Cr3NbZr2N6 (P3m1)

Cr3NbZr2N6 was modelled from Cr3NbTi2N6 (P3m1; itself made from TiN by substitution) by replacing Ti by Zr.

VASP relaxed the cell in PBEsol, with PBE PAW potentials (N, Cr_pv, Zr_sv, Nb_sv), a 520 eV cutoff, Gaussian smearing of 0.1 eV. That geometry also served for r2SCAN (Quantum ESPRESSO) and TASK (VASP). A copy was also relaxed with the machine-learned potential PET-OMat-S.

Computing times, on virtual CPUs of a shared Intel Xeon server
Method | k-points | One run
PBEsol (VASP) | 12×12×2 | not given
r2SCAN (Quantum ESPRESSO) | 12×12×2 | 13 min on 16 CPUs
TASK (VASP) | 12×12×2 | not given
HSE06 (VASP) | 7×7×1 | not given
PET-OMat-S | n/a | under 1 s on 1 CPU
PBEsol+DMFT (w2dynamics) | 14×14×4 | not given
One run is the wall time to compute the 12-atom cell from scratch, at fixed geometry with those k-points, plus any analysis of its bands, orbitals and charges, which differs between methods. DMFT's k-points and times are for primitive cells, which can have fewer atoms, and one run covers its bands and all the iterations of its loop.

TASK is a meta-GGA for band gaps, whose exchange depends strongly on the kinetic energy density, with LDA correlation. The density of states is a broadened average over interpolated bands, and can be 20% or more from the value at the Fermi level itself. The spins were started parallel, and another order may lie lower.

The crystal is trigonal (P3m1). Its primitive cell in extended XYZ format, in Å:
12
Lattice="3.0837 0 0 -1.5418 2.6705 0 0 0 14.4491" pbc="T T T"
N 1.542 0.89 1.46
N 0 0 3.648
N 0 1.78 5.834
N 1.542 0.89 8.517
N 0 0 10.662
N 0 1.78 13.211
Zr 0 0 0.125
Zr 0 0 7.161
Cr 0 1.78 2.502
Cr 1.542 0.89 4.82
Cr 0 1.78 9.577
Nb 1.542 0.89 11.951

Property | Method and value
Formation energy (eV/atom) | PBEsol gives −1.090, PET-OMat-S gives −0.950
Spin moment per atom (μB) | PBEsol gives 0.58, r2SCAN gives 0.64, TASK gives 0.66
Volume per atom (Å³) | PBEsol gives 9.92, PET-OMat-S gives 10.25
Bulk modulus (GPa) | PET-OMat-S gives 209
Density of states within 0.4 eV of E_F (states/eV per atom) | PBEsol gives 0.42, r2SCAN gives 0.26, TASK gives 0.28

It has no band gap in PBEsol. Dynamical mean-field theory (PBEsol+DMFT in w2dynamics; U = 5.7 eV and J = 0.7 eV on Cr d; U = 3.1 eV and J = 0.48 eV on Nb d; a static U of 6 eV on N p) describes the paramagnet at 600 K. Such results depend on U and J, and some true Mott insulators stay metals. The paramagnet is a bad metal, in which d electrons of Cr scatter too strongly to form quasiparticles, so it has no mass enhancement. It has unscreened d moments of up to 2.5 μB.

At 0 K, PET-OMat-S finds it unstable, with imaginary vibration in a supercell of 48 atoms (down to 103i cm⁻¹).